Relaxed structures from a DFT study of Ru on C's site in C (Fd-3m)

They can include metastable forms and reference structures, such as a clean host or a free molecule. Learned potentials proposed many of the starting structures, and made any amorphous part.

A periodic cell (C127Ru, charge -1, atomic moments summing to 0.7 μB), relaxed in r2SCAN:
128
Lattice="7.1195 -7.1195 0 7.1195 0 7.1195 0 -7.1195 7.1195" pbc="T T T"
C 4.877 -3.985 1.329
C 3.138 -2.247 1.331
C 6.536 -5.665 1.475
C 1.459 -0.604 1.495
C 4.001 -4.893 2.224
C 2.226 -3.121 2.226
C 7.578 -8.491 2.26
C 5.755 -6.662 2.255
C 6.677 -7.565 3.118
C 4.877 -5.79 3.132
C 8.454 -5.789 3.12
C 3.116 -4.006 3.109
C 6.678 -3.984 3.133
C 1.329 -2.248 3.136
C 4.898 -2.224 3.111
C 3.139 -0.443 3.136
C 7.57 -10.227 3.995
C 5.785 -8.454 4.005
C 9.346 -8.457 4.008
C 4.01 -6.672 3.995
C 7.563 -6.676 4.005
C 2.228 -4.889 3.99
C 5.782 -4.893 4.007
C 4.005 -3.114 4.002
C 6.676 -9.344 4.892
C 4.895 -7.565 4.892
C 8.456 -7.565 4.894
C 3.149 -5.786 4.858
C 6.675 -5.785 4.894
C 10.235 -5.785 4.894
C 1.332 -3.967 4.855
C 4.9 -4.005 4.893
C 8.455 -4.006 4.894
C 3.116 -2.221 4.893
C 6.678 -2.245 4.872
C 4.877 -0.441 4.872
C 7.579 -11.963 5.73
C 2.271 -6.658 5.729
C 5.785 -10.232 5.783
C 9.347 -10.222 5.776
C 4.003 -8.453 5.784
C 7.564 -8.454 5.783
C 11.12 -8.456 5.78
C 5.783 -6.675 5.783
C 9.343 -6.675 5.784
C 4.014 -4.89 5.777
C 7.563 -4.896 5.784
C 5.782 -3.119 5.78
C 1.553 -5.55 6.433
C 6.538 -0.582 6.552
C 6.679 -11.121 6.67
C 4.896 -9.344 6.671
C 8.455 -9.34 6.672
C 3.116 -7.561 6.674
C 6.675 -7.564 6.672
C 10.235 -7.565 6.673
C 4.897 -5.784 6.672
C 8.456 -5.784 6.672
C 12.012 -5.788 6.676
C 3.148 -3.972 6.673
C 6.675 -4.006 6.673
C 10.235 -4.006 6.673
C 4.878 -2.244 6.677
C 8.453 -2.231 6.677
Ru 7.662 -13.726 7.497
C 9.39 -11.963 7.545
C 5.754 -11.988 7.579
C 4.005 -10.235 7.565
C 7.564 -10.234 7.561
C 11.129 -10.227 7.56
C 2.252 -8.492 7.584
C 5.784 -8.454 7.562
C 9.343 -8.454 7.562
C 12.875 -8.484 7.55
C 4.002 -6.674 7.561
C 7.563 -6.674 7.562
C 11.123 -6.676 7.563
C 5.783 -4.895 7.562
C 9.343 -4.896 7.563
C 7.562 -3.117 7.564
C 8.456 -11.12 8.448
C 3.116 -5.787 8.449
C 6.676 -9.343 8.451
C 10.236 -9.343 8.452
C 4.896 -7.564 8.452
C 8.456 -7.564 8.451
C 12.014 -7.563 8.451
C 6.675 -5.784 8.451
C 10.236 -5.785 8.452
C 4.896 -4.005 8.453
C 8.456 -4.006 8.452
C 6.677 -2.229 8.453
C 11.123 -12.016 9.341
C 5.782 -10.228 9.344
C 9.342 -10.233 9.341
C 12.904 -10.236 9.341
C 4.011 -8.457 9.345
C 7.564 -8.454 9.341
C 11.123 -8.453 9.34
C 5.784 -6.674 9.341
C 9.343 -6.675 9.341
C 7.564 -4.895 9.341
C 9.372 -13.817 9.382
C 7.55 -11.988 9.374
C 10.233 -11.126 10.232
C 8.457 -9.344 10.231
C 12.015 -9.345 10.233
C 6.676 -7.564 10.23
C 10.237 -7.565 10.23
C 4.895 -5.784 10.231
C 8.456 -5.784 10.227
C 6.676 -4.003 10.231
C 11.125 -13.796 11.123
C 9.341 -12.016 11.125
C 12.904 -12.015 11.119
C 7.563 -10.234 11.122
C 11.122 -10.236 11.123
C 5.782 -8.456 11.116
C 9.342 -8.454 11.119
C 7.564 -6.673 11.12
C 12.015 -11.126 12.013
C 10.233 -9.344 12.013
C 8.456 -7.56 12.006
C 6.679 -5.783 12.007
C 12.873 -13.811 12.874
C 11.123 -12.017 12.905
C 9.341 -10.236 12.904
C 7.55 -8.485 12.875

A periodic cell (C127Ru, charge +1, atomic moments summing to 0.9 μB), relaxed in r2SCAN:
128
Lattice="7.1195 -7.1195 0 7.1195 0 7.1195 0 -7.1195 7.1195" pbc="T T T"
C 4.869 -3.972 1.338
C 3.139 -2.251 1.339
C 6.519 -5.602 1.493
C 1.488 -0.608 1.479
C 3.996 -4.891 2.227
C 2.227 -3.127 2.23
C 7.58 -8.5 2.262
C 5.755 -6.667 2.253
C 6.681 -7.565 3.124
C 4.876 -5.783 3.134
C 8.453 -5.786 3.125
C 3.116 -4.007 3.116
C 6.672 -3.976 3.139
C 1.335 -2.251 3.137
C 4.895 -2.221 3.116
C 3.135 -0.447 3.134
C 7.567 -10.234 4.005
C 5.784 -8.454 4.006
C 9.345 -8.458 4.011
C 4.004 -6.673 4.004
C 7.564 -6.675 4.01
C 2.225 -4.891 3.999
C 5.782 -4.892 4.012
C 4.004 -3.115 4.005
C 6.677 -9.341 4.893
C 4.897 -7.563 4.895
C 8.457 -7.565 4.898
C 3.135 -5.782 4.876
C 6.675 -5.785 4.897
C 10.235 -5.786 4.896
C 1.335 -3.979 4.873
C 4.895 -4.009 4.894
C 8.455 -4.008 4.894
C 6.672 -2.253 4.871
C 3.116 -2.222 4.894
C 4.876 -0.446 4.875
C 7.579 -11.968 5.748
C 5.782 -10.226 5.782
C 9.347 -10.222 5.78
C 4.007 -8.454 5.783
C 7.563 -8.451 5.785
C 11.115 -8.458 5.782
C 2.255 -6.667 5.755
C 5.785 -6.675 5.785
C 9.343 -6.674 5.785
C 4.011 -4.892 5.782
C 7.565 -4.898 5.785
C 5.779 -3.129 5.781
C 1.488 -5.621 6.53
C 6.519 -0.627 6.517
C 6.677 -11.101 6.674
C 4.895 -9.34 6.675
C 8.457 -9.336 6.673
C 3.127 -7.565 6.678
C 6.676 -7.562 6.675
C 10.232 -7.565 6.673
C 4.899 -5.784 6.673
C 8.455 -5.786 6.675
C 12.004 -5.783 6.68
C 3.139 -3.978 6.671
C 6.674 -4.013 6.673
C 10.235 -4.007 6.675
C 4.869 -2.257 6.672
C 8.457 -2.245 6.677
Ru 7.537 -13.794 7.564
C 5.743 -11.962 7.574
C 9.384 -11.969 7.555
C 4.002 -10.232 7.564
C 7.564 -10.219 7.564
C 11.122 -10.236 7.565
C 2.264 -8.5 7.575
C 5.785 -8.451 7.563
C 9.343 -8.451 7.566
C 12.862 -8.506 7.555
C 4.011 -6.675 7.564
C 7.564 -6.674 7.564
C 11.118 -6.674 7.565
C 5.785 -4.898 7.566
C 9.343 -4.897 7.563
C 7.565 -3.129 7.565
C 12.004 -7.566 8.449
C 8.457 -11.103 8.452
C 6.674 -9.335 8.456
C 10.235 -9.342 8.453
C 4.899 -7.564 8.456
C 8.455 -7.562 8.454
C 3.127 -5.784 8.45
C 6.676 -5.786 8.454
C 10.232 -5.784 8.456
C 4.895 -4.008 8.454
C 8.457 -4.013 8.456
C 6.677 -2.247 8.455
C 11.126 -12.014 9.346
C 5.779 -10.219 9.348
C 9.346 -10.227 9.347
C 12.902 -10.242 9.347
C 4.012 -8.457 9.347
C 7.565 -8.451 9.344
C 11.121 -8.455 9.346
C 5.785 -6.673 9.344
C 9.343 -6.674 9.344
C 7.563 -4.897 9.344
C 9.375 -13.801 9.374
C 7.558 -11.968 9.381
C 10.235 -11.124 10.234
C 8.455 -9.341 10.235
C 12.016 -9.345 10.234
C 6.675 -7.564 10.232
C 10.235 -7.563 10.233
C 4.896 -5.786 10.234
C 8.457 -5.784 10.232
C 6.677 -4.007 10.236
C 11.123 -13.795 11.125
C 9.345 -12.014 11.126
C 12.903 -12.014 11.123
C 7.564 -10.234 11.124
C 11.124 -10.234 11.124
C 5.781 -8.456 11.117
C 9.345 -8.454 11.122
C 7.564 -6.674 11.119
C 12.016 -11.123 12.015
C 10.235 -9.344 12.014
C 8.453 -7.563 12.004
C 6.681 -5.783 12.005
C 12.874 -13.801 12.876
C 11.121 -12.013 12.903
C 9.346 -10.241 12.902
C 7.558 -8.5 12.867

A periodic cell (C279Ru), relaxed in r2SCAN:
280
Lattice="0 -7.1195 10.6792 -7.1195 -10.6792 0 10.6792 0 -7.1195" pbc="T T T"
Ru 4.004 -10.235 -6.674
C 9.3 -1.38 -6.693
C 4.892 -7.552 -5.786
C 6.676 -5.78 -5.784
C 8.452 -4.008 -5.784
C 8.443 -0.444 -5.787
C 2.954 -9.185 -5.625
C 2.18 -10.216 -4.85
C 3.985 -8.409 -4.851
C 5.783 -6.67 -4.895
C 7.564 -4.894 -4.893
C 5.782 -3.115 -4.894
C 9.345 -3.119 -4.894
C 7.561 -1.336 -4.895
C 3.116 -11.122 -3.994
C 1.299 -9.341 -3.969
C 4.891 -9.344 -3.995
C 6.672 -7.564 -4.006
C 3.111 -7.528 -3.97
C 4.893 -5.777 -4.001
C 6.675 -4.002 -4.004
C 4.894 -2.225 -4.003
C 8.456 -2.223 -4.006
C 6.671 -0.445 -4.002
C 2.224 -12.014 -3.111
C 0.427 -10.232 -3.095
C 4.003 -10.232 -3.11
C 5.782 -8.453 -3.113
C 2.215 -8.445 -3.099
C 0.444 -6.671 -3.112
C 4 -6.654 -3.097
C 7.562 -6.675 -3.116
C 2.224 -4.89 -3.111
C 5.785 -4.891 -3.115
C 4.004 -3.113 -3.113
C 7.566 -3.113 -3.116
C 5.785 -1.336 -3.114
C 3.114 -12.906 -2.221
C -2.22 -11.124 -2.226
C 1.331 -11.124 -2.219
C 4.895 -11.123 -2.223
C -0.454 -9.343 -2.214
C 3.11 -9.341 -2.22
C 1.33 -7.559 -2.215
C 4.89 -7.56 -2.223
C -0.443 -5.783 -2.224
C 3.114 -5.774 -2.213
C 6.672 -5.784 -2.227
C 1.336 -4.006 -2.225
C 4.895 -4.002 -2.223
C 8.454 -4.004 -2.227
C 3.115 -2.223 -2.222
C 6.676 -2.225 -2.225
C 2.224 -13.795 -1.335
C 0.445 -12.015 -1.332
C 4.004 -12.009 -1.338
C -1.337 -10.233 -1.329
C 2.222 -10.233 -1.332
C 5.783 -10.233 -1.335
C 0.441 -8.451 -1.328
C 4.001 -8.453 -1.333
C 7.56 -8.455 -1.339
C -3.1 -8.446 -1.341
C -1.33 -6.67 -1.334
C 2.223 -6.67 -1.329
C 5.779 -6.674 -1.339
C 0.447 -4.895 -1.333
C 4.005 -4.89 -1.329
C 7.564 -4.895 -1.338
C 2.226 -3.117 -1.332
C 5.788 -3.115 -1.335
C 4.009 -1.335 -1.333
C 4.894 -12.894 -0.455
C 6.663 -7.565 -0.456
C 8.451 -5.786 -0.452
C 3.115 -14.682 -0.449
C 1.334 -12.905 -0.444
C -3.993 -11.122 -0.442
C -0.444 -11.124 -0.443
C 3.112 -11.123 -0.445
C -2.222 -9.341 -0.443
C 1.333 -9.342 -0.442
C 4.89 -9.344 -0.446
C -0.445 -7.561 -0.441
C 3.113 -7.563 -0.442
C -3.97 -7.528 -0.447
C -2.215 -5.774 -0.445
C 1.336 -5.783 -0.441
C 4.894 -5.785 -0.444
C -0.444 -4.006 -0.446
C 3.119 -4.006 -0.44
C 6.677 -4.007 -0.446
C 1.335 -2.234 -0.441
C 4.902 -2.228 -0.443
C 0.447 -13.796 0.446
C 4.006 -13.776 0.426
C -1.331 -12.015 0.447
C 2.223 -12.012 0.444
C 5.784 -12.01 0.44
C -3.109 -10.234 0.448
C 0.444 -10.233 0.447
C 4.002 -10.234 0.443
C -1.333 -8.452 0.448
C 2.224 -8.454 0.447
C 5.778 -8.456 0.441
C -4.851 -8.409 0.427
C -3.097 -6.656 0.443
C 0.446 -6.673 0.448
C 4.004 -6.675 0.446
C 7.547 -6.679 0.425
C -1.33 -4.891 0.446
C 2.227 -4.896 0.449
C 5.789 -4.9 0.445
C 9.345 -4.896 0.44
C 0.447 -3.12 0.447
C 4.025 -3.132 0.45
C 2.27 -1.378 0.465
C 1.336 -14.687 1.335
C -3.968 -12.939 1.339
C -0.442 -12.906 1.336
C 3.113 -12.899 1.33
C -2.219 -11.126 1.338
C 1.334 -11.122 1.334
C 4.891 -11.124 1.332
C -3.994 -9.345 1.334
C -0.444 -9.342 1.337
C 3.113 -9.344 1.335
C 6.665 -9.349 1.33
C -2.22 -7.56 1.336
C 1.335 -7.564 1.336
C 4.892 -7.566 1.334
C 8.419 -7.569 1.299
C -0.444 -5.784 1.338
C 3.116 -5.787 1.337
C 6.673 -5.789 1.331
C 10.236 -5.788 1.323
C 1.338 -4.009 1.34
C 4.906 -4.016 1.335
C -0.443 -2.236 1.334
C -5.625 -11.283 1.495
C 4.022 -15.53 2.18
C -1.33 -13.798 2.225
C 2.224 -13.791 2.223
C -3.098 -12.022 2.233
C 0.445 -12.012 2.224
C 4.002 -12.012 2.222
C -1.332 -10.233 2.226
C 2.224 -10.233 2.224
C 5.778 -10.238 2.222
C -3.111 -8.453 2.226
C 0.446 -8.454 2.226
C 4.003 -8.456 2.224
C 7.548 -8.464 2.215
C -1.333 -6.674 2.227
C 2.226 -6.676 2.226
C 5.783 -6.678 2.223
C 9.3 -6.694 2.179
C 0.447 -4.898 2.228
C 4.009 -4.901 2.227
C 7.563 -4.898 2.224
C 2.235 -3.131 2.235
C -6.656 -12.059 2.27
C -4.851 -10.251 2.269
C 1.325 -16.467 3.115
C -0.447 -14.684 3.114
C 3.115 -14.673 3.115
C -2.217 -12.907 3.118
C 1.332 -12.899 3.114
C 4.892 -12.901 3.112
C -3.97 -11.126 3.15
C -0.444 -11.123 3.115
C 3.113 -11.123 3.113
C 6.663 -11.133 3.113
C 8.418 -9.38 3.112
C -2.22 -9.343 3.118
C 1.335 -9.344 3.115
C 4.892 -9.346 3.113
C -0.443 -7.564 3.116
C 3.115 -7.566 3.115
C 6.67 -7.569 3.111
C -2.226 -5.785 3.115
C 1.337 -5.787 3.117
C 4.896 -5.789 3.114
C -0.444 -4.01 3.119
C 3.12 -4.014 3.12
C -5.782 -12.94 3.151
C -1.335 -15.575 4.003
C 2.181 -15.53 4.022
C -3.111 -13.797 4.006
C 0.428 -13.778 4.005
C 4.002 -13.788 4.004
C -4.886 -12.021 4.019
C -1.335 -12.011 4.007
C 2.223 -12.011 4.003
C 5.778 -12.017 4.004
C 7.545 -10.253 4.002
C -3.098 -10.235 4.021
C 0.446 -10.234 4.004
C 4.003 -10.235 4.003
C -1.333 -8.454 4.004
C 2.226 -8.456 4.004
C 5.782 -8.457 4.003
C 0.447 -6.676 4.005
C 4.006 -6.678 4.004
C 7.56 -6.676 4.003
C -1.335 -4.897 4.005
C 2.228 -4.901 4.009
C 0.448 -3.134 4.024
C -0.446 -16.463 4.894
C -2.223 -14.685 4.893
C 1.3 -14.649 4.897
C -4 -12.907 4.9
C -0.453 -12.897 4.893
C 3.111 -12.898 4.897
C -2.218 -11.123 4.902
C 1.335 -11.123 4.893
C 4.892 -11.123 4.895
C -4.005 -9.343 4.896
C -0.444 -9.344 4.893
C 3.115 -9.345 4.893
C 6.669 -9.348 4.894
C -2.227 -7.565 4.892
C 1.337 -7.566 4.893
C 4.895 -7.567 4.893
C -0.445 -5.787 4.894
C 3.117 -5.788 4.894
C 1.336 -4.016 4.904
C -3.11 -15.575 5.78
C 0.431 -15.566 5.792
C -4.891 -13.795 5.784
C -1.338 -13.792 5.785
C 2.216 -13.778 5.792
C -3.112 -12.015 5.788
C 0.442 -12.014 5.781
C 4.003 -12.01 5.786
C -1.331 -10.237 5.784
C 2.226 -10.234 5.783
C 0.446 -8.456 5.782
C 4.005 -8.457 5.783
C -1.336 -6.676 5.781
C 2.227 -6.677 5.783
C 5.788 -6.675 5.78
C 0.446 -4.901 5.787
C -2.215 -16.464 6.665
C -4 -14.683 6.668
C -0.451 -14.679 6.678
C -2.225 -12.905 6.675
C 1.332 -12.896 6.678
C -4.006 -11.123 6.673
C -0.444 -11.132 6.667
C 3.114 -11.121 6.676
C -2.229 -9.347 6.666
C 1.336 -9.347 6.67
C -0.447 -7.568 6.668
C 3.119 -7.566 6.67
C 1.338 -5.787 6.672
C -3.096 -17.352 7.547
C -4.886 -15.568 7.55
C 0.445 -10.251 7.548
C -1.342 -8.463 7.548
C -1.334 -15.571 7.565
C -3.113 -13.793 7.563
C -1.335 -12.018 7.562
C -3.117 -10.236 7.561
C 2.226 -8.455 7.561
C 0.446 -6.677 7.559
C -3.969 -16.462 8.42
C -5.783 -14.65 8.418
C -4.003 -12.897 8.449
C -2.228 -11.13 8.449
C -0.447 -9.379 8.419
C 1.334 -7.564 8.444
C -2.218 -14.679 8.453
C -4.849 -17.336 9.301
C -4.889 -13.779 9.335
C -3.115 -12.014 9.341
C -1.342 -10.249 9.336
C 0.428 -8.499 9.301
C -5.625 -16.305 10.075
C -0.605 -7.725 10.075

A periodic cell (C279Ru, charge -1, atomic moments summing to 0.7 μB), relaxed in r2SCAN:
280
Lattice="0 -7.1195 10.6792 -7.1195 -10.6792 0 10.6792 0 -7.1195" pbc="T T T"
C 9.305 -1.376 -6.689
C 4.893 -7.557 -5.787
C 6.677 -5.78 -5.784
C 8.452 -4.008 -5.783
C 8.446 -0.447 -5.784
C 2.962 -9.224 -5.632
C 2.183 -10.22 -4.853
C 3.979 -8.42 -4.854
C 5.782 -6.672 -4.895
C 7.563 -4.894 -4.893
C 5.781 -3.116 -4.893
C 9.345 -3.119 -4.894
C 7.561 -1.336 -4.895
C 3.112 -11.125 -3.996
C 1.299 -9.347 -3.968
C 4.889 -9.346 -3.996
C 6.671 -7.565 -4.006
C 3.112 -7.534 -3.973
C 4.893 -5.779 -4.001
C 6.674 -4.003 -4.003
C 4.894 -2.226 -4.003
C 8.455 -2.224 -4.005
C 6.671 -0.447 -4.002
C 2.224 -12.014 -3.111
C 0.425 -10.232 -3.094
C 4.001 -10.233 -3.112
C 5.78 -8.455 -3.114
C 2.215 -8.448 -3.1
C 0.445 -6.672 -3.113
C 3.999 -6.657 -3.098
C 7.562 -6.676 -3.116
C 2.225 -4.891 -3.11
C 5.783 -4.892 -3.114
C 4.004 -3.114 -3.112
C 7.565 -3.114 -3.115
C 5.785 -1.337 -3.113
C 3.113 -12.907 -2.222
C -2.22 -11.124 -2.227
C 1.33 -11.125 -2.218
C 4.894 -11.121 -2.226
C -0.454 -9.344 -2.213
C 3.11 -9.342 -2.221
C 1.331 -7.56 -2.216
C 4.89 -7.561 -2.223
C -0.442 -5.782 -2.224
C 3.115 -5.775 -2.214
C 6.672 -5.784 -2.227
C 1.337 -4.006 -2.224
C 4.895 -4.003 -2.222
C 8.453 -4.005 -2.226
C 3.114 -2.223 -2.221
C 6.676 -2.226 -2.224
C 2.224 -13.796 -1.335
C 0.444 -12.016 -1.331
C 4.005 -12.007 -1.341
C -1.338 -10.233 -1.328
C 2.222 -10.233 -1.332
C 5.783 -10.233 -1.336
C 0.441 -8.452 -1.328
C 4.001 -8.453 -1.334
C 7.561 -8.455 -1.338
C -3.095 -8.444 -1.343
C -1.328 -6.669 -1.334
C 2.224 -6.671 -1.329
C 5.779 -6.675 -1.339
C 0.447 -4.894 -1.333
C 4.005 -4.89 -1.328
C 7.564 -4.896 -1.338
C 2.225 -3.115 -1.33
C 5.788 -3.115 -1.333
C 4.009 -1.334 -1.332
C 4.894 -12.89 -0.461
C 6.664 -7.564 -0.455
C 8.451 -5.786 -0.451
C 3.115 -14.681 -0.45
C 1.334 -12.906 -0.443
C -3.997 -11.121 -0.444
C -0.445 -11.124 -0.442
C 3.112 -11.122 -0.446
C -2.222 -9.341 -0.442
C 1.333 -9.343 -0.442
C 4.891 -9.343 -0.446
C -0.444 -7.561 -0.441
C 3.113 -7.563 -0.442
C -3.958 -7.516 -0.445
C -2.21 -5.769 -0.444
C 1.336 -5.783 -0.441
C 4.894 -5.785 -0.444
C -0.442 -4.003 -0.444
C 3.119 -4.006 -0.44
C 6.677 -4.007 -0.445
C 1.334 -2.233 -0.439
C 4.901 -2.228 -0.443
C 0.447 -13.797 0.447
C 4.008 -13.767 0.417
C -1.332 -12.015 0.448
C 2.222 -12.012 0.445
C 5.785 -12.008 0.439
Ru -6.597 -10.154 0.368
C -3.113 -10.233 0.447
C 0.444 -10.233 0.447
C 4.002 -10.234 0.443
C -1.333 -8.452 0.448
C 2.224 -8.454 0.447
C 5.779 -8.456 0.441
C -4.838 -8.396 0.426
C 0.446 -6.672 0.449
C 4.004 -6.676 0.446
C 7.549 -6.68 0.428
C -3.088 -6.647 0.443
C -1.327 -4.888 0.446
C 2.227 -4.896 0.45
C 5.789 -4.901 0.445
C 9.345 -4.898 0.442
C 0.447 -3.117 0.449
C 4.023 -3.131 0.451
C 2.259 -1.374 0.471
C 1.337 -14.688 1.336
C -3.973 -12.935 1.338
C -0.443 -12.906 1.336
C 3.113 -12.899 1.329
C -2.222 -11.125 1.338
C 1.333 -11.122 1.335
C 4.891 -11.123 1.332
C -3.998 -9.343 1.334
C -0.444 -9.342 1.337
C 3.114 -9.344 1.335
C 6.666 -9.348 1.331
C -2.219 -7.558 1.337
C 1.335 -7.564 1.337
C 4.893 -7.567 1.334
C 8.424 -7.568 1.304
C -0.443 -5.783 1.338
C 3.116 -5.787 1.337
C 6.674 -5.79 1.332
C 10.237 -5.786 1.327
C 1.338 -4.008 1.34
C 4.905 -4.015 1.335
C -0.445 -2.233 1.337
C -5.663 -11.274 1.487
C 4.025 -15.518 2.166
C -1.331 -13.798 2.226
C 2.225 -13.792 2.225
C -3.102 -12.02 2.233
C 0.444 -12.013 2.225
C 4.002 -12.013 2.222
C -1.333 -10.233 2.227
C 2.224 -10.234 2.224
C 5.779 -10.239 2.222
C -3.112 -8.454 2.225
C 0.446 -8.454 2.227
C 4.003 -8.456 2.225
C 7.551 -8.465 2.218
C -1.332 -6.674 2.228
C 2.226 -6.676 2.227
C 5.784 -6.679 2.224
C 9.305 -6.7 2.19
C 0.447 -4.898 2.229
C 4.009 -4.901 2.227
C 7.564 -4.899 2.225
C 2.233 -3.129 2.235
C -6.659 -12.054 2.266
C -4.862 -10.257 2.266
C 1.327 -16.469 3.117
C -0.446 -14.685 3.114
C 3.116 -14.678 3.114
C -2.218 -12.906 3.117
C 1.331 -12.9 3.113
C 4.892 -12.902 3.112
C -3.975 -11.124 3.146
C -0.445 -11.122 3.115
C 3.113 -11.124 3.113
C 6.663 -11.134 3.114
C 8.419 -9.38 3.117
C -2.22 -9.343 3.119
C 1.335 -9.344 3.115
C 4.892 -9.347 3.113
C -0.443 -7.564 3.117
C 3.115 -7.566 3.115
C 6.671 -7.57 3.113
C -2.227 -5.786 3.116
C 1.337 -5.787 3.118
C 4.897 -5.789 3.114
C -0.445 -4.011 3.12
C 3.119 -4.013 3.119
C -5.787 -12.94 3.151
C -1.333 -15.576 4.003
C 2.184 -15.542 4.028
C -3.111 -13.796 4.005
C 0.43 -13.78 4.006
C 4.003 -13.793 4.003
C -4.888 -12.021 4.017
C -1.335 -12.011 4.007
C 2.224 -12.013 4.003
C 5.778 -12.018 4.004
C 7.544 -10.254 4.003
C -3.1 -10.235 4.021
C 0.446 -10.234 4.005
C 4.003 -10.236 4.003
C -1.333 -8.454 4.006
C 2.226 -8.456 4.004
C 5.782 -8.458 4.003
C 0.447 -6.677 4.006
C 4.007 -6.678 4.004
C 7.562 -6.678 4.004
C -1.335 -4.898 4.006
C 2.228 -4.901 4.009
C 0.447 -3.136 4.025
C -0.443 -16.465 4.892
C -2.222 -14.685 4.892
C 1.304 -14.655 4.895
C -4.001 -12.906 4.898
C -0.452 -12.898 4.892
C 3.112 -12.901 4.896
C -2.218 -11.122 4.902
C 1.335 -11.124 4.893
C 4.892 -11.125 4.895
C -4.005 -9.343 4.896
C -0.443 -9.344 4.895
C 3.116 -9.346 4.893
C 6.668 -9.349 4.895
C -2.226 -7.565 4.894
C 1.337 -7.566 4.894
C 4.896 -7.568 4.893
C -0.445 -5.787 4.895
C 3.119 -5.788 4.894
C 1.336 -4.017 4.904
C -3.108 -15.574 5.778
C 0.433 -15.569 5.792
C -4.891 -13.794 5.782
C -1.337 -13.792 5.784
C 2.218 -13.782 5.791
C -3.112 -12.014 5.787
C 0.443 -12.015 5.781
C 4.003 -12.012 5.786
C -1.331 -10.237 5.785
C 2.226 -10.235 5.783
C 0.447 -8.456 5.784
C 4.006 -8.457 5.782
C -1.335 -6.677 5.783
C 2.228 -6.678 5.783
C 5.792 -6.675 5.777
C 0.447 -4.901 5.788
C -2.209 -16.465 6.66
C -3.999 -14.682 6.665
C -0.448 -14.68 6.676
C -2.224 -12.904 6.674
C 1.333 -12.898 6.677
C -4.005 -11.121 6.672
C -0.442 -11.131 6.668
C 3.114 -11.123 6.676
C -2.227 -9.346 6.668
C 1.337 -9.348 6.67
C -0.445 -7.567 6.672
C 3.121 -7.566 6.669
C 1.339 -5.787 6.672
C -3.086 -17.351 7.537
C -4.883 -15.566 7.545
C -1.332 -15.571 7.564
C -3.112 -13.792 7.562
C -1.334 -12.017 7.562
C 0.444 -10.25 7.55
C -3.116 -10.235 7.561
C -1.34 -8.462 7.552
C 2.226 -8.455 7.562
C 0.447 -6.677 7.563
C -3.955 -16.464 8.407
C -5.784 -14.637 8.406
C -4.002 -12.895 8.449
C -0.445 -9.375 8.425
C 1.337 -7.563 8.448
C -2.215 -14.678 8.452
C -2.226 -11.128 8.451
C -4.836 -17.335 9.287
C -4.886 -13.775 9.333
C -3.114 -12.012 9.341
C -1.342 -10.247 9.339
C 0.423 -8.495 9.312
C -5.542 -16.224 9.992
C -0.594 -7.715 10.113
